Relaxed structures: TaPtSe2Te2

In TaPtSe2Te2, one Se atom in 8 was replaced by P, As or Bi. All runs used one cell of 24 atoms, in which the atoms and the lattice relaxed.

TaPtSe2Te2 (P-3m1), relaxed in BEEF-vdW (VASP):
{"group": "P-3m1", "cell": {"a": 3.749, "c": 12.981}, "sites": [["Pt", "1b", 0, 0, 0.5], ["Se", "2d", "1/3", "2/3", 0.6031], ["Ta", "1a", 0, 0, 0], ["Te", "2d", "1/3", "2/3", 0.1397]]}

TaPtSe2Te2 (P-3m1), relaxed in optB88-vdW (CP2K):
{"group": "P-3m1", "cell": {"a": 3.776, "c": 12.456}, "sites": [["Pt", "1b", 0, 0, 0.5], ["Se", "2d", "1/3", "2/3", 0.607], ["Ta", "1a", 0, 0, 0], ["Te", "2d", "1/3", "2/3", 0.1448]]}

P substituting for Se in TaPtSe2Te2 (P-3m1), 1 in 8, relaxed in r2SCAN+rVV10 (our DFT code):
{"group": "P3m1", "cell": {"a": 7.417, "c": 12.031}, "sites": [["P", "1a", 0, 0, 0.3988], ["Pt", "1b", "1/3", "2/3", 0.495], ["Pt", "3d", 0.3285, 0.1642, 0.4932], ["Se", "1c", "2/3", "1/3", 0.6106], ["Se", "3d", 0.1653, 0.3305, 0.6019], ["Se", "3d", 0.5001, 0.0002, 0.3872], ["Ta", "1b", "1/3", "2/3", 0.0059], ["Ta", "3d", 0.332, 0.166, 0.0037], ["Te", "1a", 0, 0, 0.8537], ["Te", "1c", "2/3", "1/3", 0.1515], ["Te", "3d", 0.0006, 0.5003, 0.8552], ["Te", "3d", 0.1655, 0.3311, 0.1538]]}

P substituting for Se in TaPtSe2Te2 (P-3m1), 1 in 8, relaxed in rVV10 (our DFT code):
{"group": "P3m1", "cell": {"a": 7.558, "c": 12.042}, "sites": [["P", "1a", 0, 0, 0.399], ["Pt", "1b", "1/3", "2/3", 0.4964], ["Pt", "3d", 0.3278, 0.1639, 0.4947], ["Se", "1c", "2/3", "1/3", 0.6139], ["Se", "3d", 0.1654, 0.3309, 0.6058], ["Se", "3d", 0.5002, 0.0005, 0.3862], ["Ta", "1b", "1/3", "2/3", 0.004], ["Ta", "3d", 0.33, 0.165, 0.0021], ["Te", "1a", 0, 0, 0.8496], ["Te", "1c", "2/3", "1/3", 0.151], ["Te", "3d", 0.0001, 0.5, 0.8521], ["Te", "3d", 0.1657, 0.3314, 0.1544]]}

P substituting for Se in TaPtSe2Te2 (P-3m1), 1 in 8, relaxed in BEEF-vdW (VASP):
{"group": "P3m1", "cell": {"a": 7.488, "c": 12.596}, "sites": [["P", "1a", 0, 0, 0.4022], ["Pt", "1b", "1/3", "2/3", 0.4937], ["Pt", "3d", 0.3282, 0.1641, 0.4922], ["Se", "1c", "2/3", "1/3", 0.6078], ["Se", "3d", 0.1653, 0.3305, 0.5984], ["Se", "3d", 0.5001, 0.0002, 0.3884], ["Ta", "1b", "1/3", "2/3", 0.0068], ["Ta", "3d", 0.3321, 0.166, 0.0047], ["Te", "1a", 0, 0, 0.8594], ["Te", "1c", "2/3", "1/3", 0.1477], ["Te", "3d", 0.0005, 0.5003, 0.8607], ["Te", "3d", 0.1658, 0.3315, 0.1497]]}

P substituting for Se in TaPtSe2Te2 (P-3m1), 1 in 8, relaxed in optB88-vdW (CP2K):
{"group": "P3m1", "cell": {"a": 7.545, "c": 12.206}, "sites": [["P", "1a", 0, 0, 0.4008], ["Pt", "1b", "1/3", "2/3", 0.4959], ["Pt", "3d", 0.3283, 0.1642, 0.4944], ["Se", "1c", "2/3", "1/3", 0.6112], ["Se", "3d", 0.1655, 0.331, 0.6035], ["Se", "3d", 0.5002, 0.0004, 0.3878], ["Ta", "1b", "1/3", "2/3", 0.0044], ["Ta", "3d", 0.3323, 0.1662, 0.0025], ["Te", "1a", 0, 0, 0.854], ["Te", "1c", "2/3", "1/3", 0.1494], ["Te", "3d", 0.0003, 0.5002, 0.8551], ["Te", "3d", 0.1657, 0.3314, 0.1514]]}

As substituting for Se in TaPtSe2Te2 (P-3m1), 1 in 8, relaxed in r2SCAN+rVV10 (our DFT code):
{"group": "P3m1", "cell": {"a": 7.439, "c": 12.033}, "sites": [["As", "1a", 0, 0, 0.3903], ["Pt", "1b", "1/3", "2/3", 0.4966], ["Pt", "3d", 0.3329, 0.1665, 0.4963], ["Se", "1c", "2/3", "1/3", 0.6164], ["Se", "3d", 0.165, 0.3301, 0.6026], ["Se", "3d", 0.5008, 0.0015, 0.3901], ["Ta", "1b", "1/3", "2/3", 0.0038], ["Ta", "3d", 0.333, 0.1665, 0.0021], ["Te", "1a", 0, 0, 0.8531], ["Te", "1c", "2/3", "1/3", 0.1504], ["Te", "3d", 0.0003, 0.5002, 0.8538], ["Te", "3d", 0.1658, 0.3315, 0.1515]]}

As substituting for Se in TaPtSe2Te2 (P-3m1), 1 in 8, relaxed in rVV10 (our DFT code):
{"group": "P3m1", "cell": {"a": 7.582, "c": 12.055}, "sites": [["As", "1a", 0, 0, 0.3889], ["Pt", "1b", "1/3", "2/3", 0.4977], ["Pt", "3d", 0.3328, 0.1664, 0.4974], ["Se", "1c", "2/3", "1/3", 0.6199], ["Se", "3d", 0.1651, 0.3301, 0.6059], ["Se", "3d", 0.5009, 0.0018, 0.3889], ["Ta", "1b", "1/3", "2/3", 0.0026], ["Ta", "3d", 0.3338, 0.1669, 0.001], ["Te", "1a", 0, 0, 0.8509], ["Te", "1c", "2/3", "1/3", 0.1514], ["Te", "3d", 0.0002, 0.5001, 0.851], ["Te", "3d", 0.1658, 0.3317, 0.152]]}

As substituting for Se in TaPtSe2Te2 (P-3m1), 1 in 8, relaxed in BEEF-vdW (VASP):
{"group": "P3m1", "cell": {"a": 7.516, "c": 12.549}, "sites": [["As", "1a", 0, 0, 0.3928], ["Pt", "1b", "1/3", "2/3", 0.4962], ["Pt", "3d", 0.3332, 0.1666, 0.4962], ["Se", "1c", "2/3", "1/3", 0.6156], ["Se", "3d", 0.165, 0.33, 0.6001], ["Se", "3d", 0.5008, 0.0016, 0.3919], ["Ta", "1b", "1/3", "2/3", 0.0038], ["Ta", "3d", 0.3335, 0.1668, 0.0023], ["Te", "1a", 0, 0, 0.8577], ["Te", "1c", "2/3", "1/3", 0.1464], ["Te", "3d", 0.0002, 0.5001, 0.8581], ["Te", "3d", 0.1659, 0.3319, 0.1472]]}

As substituting for Se in TaPtSe2Te2 (P-3m1), 1 in 8, relaxed in optB88-vdW (CP2K):
{"group": "P3m1", "cell": {"a": 7.569, "c": 12.202}, "sites": [["As", "1a", 0, 0, 0.3907], ["Pt", "1b", "1/3", "2/3", 0.4975], ["Pt", "3d", 0.3332, 0.1666, 0.4974], ["Se", "1c", "2/3", "1/3", 0.617], ["Se", "3d", 0.1651, 0.3302, 0.6039], ["Se", "3d", 0.5009, 0.0017, 0.3906], ["Ta", "1b", "1/3", "2/3", 0.0026], ["Ta", "3d", 0.3332, 0.1666, 0.0013], ["Te", "1a", 0, 0, 0.8536], ["Te", "1c", "2/3", "1/3", 0.1485], ["Te", "3d", 0.0001, 0.5, 0.854], ["Te", "3d", 0.1659, 0.3318, 0.1495]]}

Bi substituting for Se in TaPtSe2Te2 (P-3m1), 1 in 8, relaxed in r2SCAN+rVV10 (our DFT code):
{"group": "P3m1", "cell": {"a": 7.476, "c": 12.218}, "sites": [["Bi", "1a", 0, 0, 0.3748], ["Pt", "1b", "1/3", "2/3", 0.5026], ["Pt", "3d", 0.3407, 0.1704, 0.5051], ["Se", "1c", "2/3", "1/3", 0.6318], ["Se", "3d", 0.1648, 0.3295, 0.6056], ["Se", "3d", 0.5019, 0.0038, 0.3994], ["Ta", "1b", "1/3", "2/3", 0.9961], ["Ta", "3d", 0.3357, 0.1679, 0.9968], ["Te", "1a", 0, 0, 0.8518], ["Te", "1c", "2/3", "1/3", 0.1442], ["Te", "3d", 0.1669, 0.3338, 0.1421], ["Te", "3d", 0.5005, 0.001, 0.8506]]}

Bi substituting for Se in TaPtSe2Te2 (P-3m1), 1 in 8, relaxed in rVV10 (our DFT code):
{"group": "P3m1", "cell": {"a": 7.619, "c": 12.244}, "sites": [["Bi", "1a", 0, 0, 0.3718], ["Pt", "1b", "1/3", "2/3", 0.5025], ["Pt", "3d", 0.3407, 0.1703, 0.5048], ["Se", "1c", "2/3", "1/3", 0.6335], ["Se", "3d", 0.1647, 0.3294, 0.6078], ["Se", "3d", 0.5019, 0.0038, 0.3967], ["Ta", "1b", "1/3", "2/3", 0.9965], ["Ta", "3d", 0.3428, 0.1714, 0.9971], ["Te", "1a", 0, 0, 0.8536], ["Te", "1c", "2/3", "1/3", 0.1493], ["Te", "3d", 0.1668, 0.3336, 0.1428], ["Te", "3d", 0.5002, 0.0005, 0.8483]]}

Bi substituting for Se in TaPtSe2Te2 (P-3m1), 1 in 8, relaxed in BEEF-vdW (VASP):
{"group": "P3m1", "cell": {"a": 7.55, "c": 12.774}, "sites": [["Bi", "1a", 0, 0, 0.3777], ["Pt", "1b", "1/3", "2/3", 0.5042], ["Pt", "3d", 0.3407, 0.1703, 0.5065], ["Se", "1c", "2/3", "1/3", 0.6323], ["Se", "3d", 0.1647, 0.3293, 0.6046], ["Se", "3d", 0.5017, 0.0035, 0.4029], ["Ta", "1b", "1/3", "2/3", 0.9947], ["Ta", "3d", 0.3368, 0.1684, 0.9953], ["Te", "1a", 0, 0, 0.8554], ["Te", "1c", "2/3", "1/3", 0.1385], ["Te", "3d", 0.1668, 0.3336, 0.1361], ["Te", "3d", 0.5005, 0.001, 0.8536]]}

Bi substituting for Se in TaPtSe2Te2 (P-3m1), 1 in 8, relaxed in optB88-vdW (CP2K):
{"group": "P3m1", "cell": {"a": 7.605, "c": 12.446}, "sites": [["Bi", "1a", 0, 0, 0.3751], ["Pt", "1b", "1/3", "2/3", 0.504], ["Pt", "3d", 0.3408, 0.1704, 0.5068], ["Se", "1c", "2/3", "1/3", 0.6309], ["Se", "3d", 0.1649, 0.3298, 0.6072], ["Se", "3d", 0.502, 0.0039, 0.4006], ["Ta", "1b", "1/3", "2/3", 0.9944], ["Ta", "3d", 0.3356, 0.1678, 0.9957], ["Te", "1a", 0, 0, 0.8526], ["Te", "1c", "2/3", "1/3", 0.1415], ["Te", "3d", 0.1672, 0.3344, 0.1391], ["Te", "3d", 0.5005, 0.0011, 0.8511]]}
